Relaxed structures: LaRhGa6

One point defect at a time was put into LaRhGa6: Ga vacancy (5-fold site); Rh vacancy; Ar interstitial. The perfect cell has 32 atoms. Its lattice was held, and the atoms relaxed.

LaRhGa6 (P4/mmm), relaxed in PBEsol:
{"group": "P4/mmm", "cell": {"a": 4.277, "c": 8.028}, "sites": [["Ga", "2h", 0.5, 0.5, 0.1497], ["Ga", "4i", 0, 0.5, 0.3319], ["La", "1a", 0, 0, 0], ["Rh", "1b", 0, 0, 0.5]]}

A neutral Ga vacancy (5-fold site) in LaRhGa6 (P4/mmm), 32-atom cell, relaxed in r2SCAN:
{"group": "I4mm", "cell": {"a": 8.619, "c": 16.112}, "sites": [["Ga", "2a", 0, 0, 0.194], ["Ga", "2a", 0, 0, 0.6763], ["Ga", "2a", 0, 0, 0.8266], ["Ga", "4b", 0, 0.5, 0.1736], ["Ga", "4b", 0, 0.5, 0.3255], ["Ga", "8d", 0, 0.2372, 0.4127], ["Ga", "8d", 0, 0.2409, 0.0839], ["Ga", "8d", 0, 0.2494, 0.5824], ["Ga", "8d", 0, 0.2513, 0.9168], ["La", "8c", 0.2494, 0.2494, 0.75], ["Rh", "8c", 0.2484, 0.2484, 0.4992]]}

A neutral Ga vacancy (5-fold site) in LaRhGa6 (P4/mmm), 32-atom cell, relaxed in PBEsol:
{"group": "I4mm", "cell": {"a": 8.555, "c": 16.056}, "sites": [["Ga", "2a", 0, 0, 0.202], ["Ga", "2a", 0, 0, 0.6756], ["Ga", "2a", 0, 0, 0.8257], ["Ga", "4b", 0, 0.5, 0.1739], ["Ga", "4b", 0, 0.5, 0.325], ["Ga", "8d", 0, 0.2354, 0.4108], ["Ga", "8d", 0, 0.2391, 0.0854], ["Ga", "8d", 0, 0.2503, 0.5821], ["Ga", "8d", 0, 0.2516, 0.9164], ["La", "8c", 0.248, 0.248, 0.7498], ["Rh", "8c", 0.2489, 0.2489, 0.4991]]}

A neutral Rh vacancy in LaRhGa6 (P4/mmm), 32-atom cell, relaxed in r2SCAN:
{"group": "I4/mmm", "cell": {"a": 8.619, "c": 16.112}, "sites": [["Ga", "16m", 0.2494, 0.2494, 0.1738], ["Ga", "16n", 0, 0.2428, 0.0814], ["Ga", "16n", 0, 0.2504, 0.4165], ["La", "4d", 0, 0.5, 0.25], ["La", "4e", 0, 0, 0.254], ["Rh", "2b", 0, 0, 0.5], ["Rh", "4c", 0, 0.5, 0]]}

A neutral Rh vacancy in LaRhGa6 (P4/mmm), 32-atom cell, relaxed in PBEsol:
{"group": "I4/mmm", "cell": {"a": 8.555, "c": 16.056}, "sites": [["Ga", "16m", 0.2493, 0.2493, 0.1744], ["Ga", "16n", 0, 0.2419, 0.0816], ["Ga", "16n", 0, 0.2506, 0.4159], ["La", "4d", 0, 0.5, 0.25], ["La", "4e", 0, 0, 0.2542], ["Rh", "2b", 0, 0, 0.5], ["Rh", "4c", 0, 0.5, 0]]}

A neutral Ar interstitial in LaRhGa6 (P4/mmm), 32-atom cell, relaxed in r2SCAN:
{"group": "I4/mmm", "cell": {"a": 8.619, "c": 16.112}, "sites": [["Ar", "2b", 0, 0, 0.5], ["Ga", "4e", 0, 0, 0.1746], ["Ga", "4e", 0, 0, 0.325], ["Ga", "8g", 0, 0.5, 0.1781], ["Ga", "16n", 0, 0.2508, 0.0839], ["Ga", "16n", 0, 0.2739, 0.4139], ["La", "8f", 0.25, 0.25, 0.25], ["Rh", "8h", 0.2465, 0.2465, 0]]}

A neutral Ar interstitial in LaRhGa6 (P4/mmm), 32-atom cell, relaxed in PBEsol:
{"group": "I4/mmm", "cell": {"a": 8.555, "c": 16.056}, "sites": [["Ar", "2b", 0, 0, 0.5], ["Ga", "4e", 0, 0, 0.1758], ["Ga", "4e", 0, 0, 0.3254], ["Ga", "8g", 0, 0.5, 0.1782], ["Ga", "16n", 0, 0.2499, 0.0846], ["Ga", "16n", 0, 0.2724, 0.4133], ["La", "8f", 0.25, 0.25, 0.25], ["Rh", "8h", 0.2467, 0.2467, 0]]}
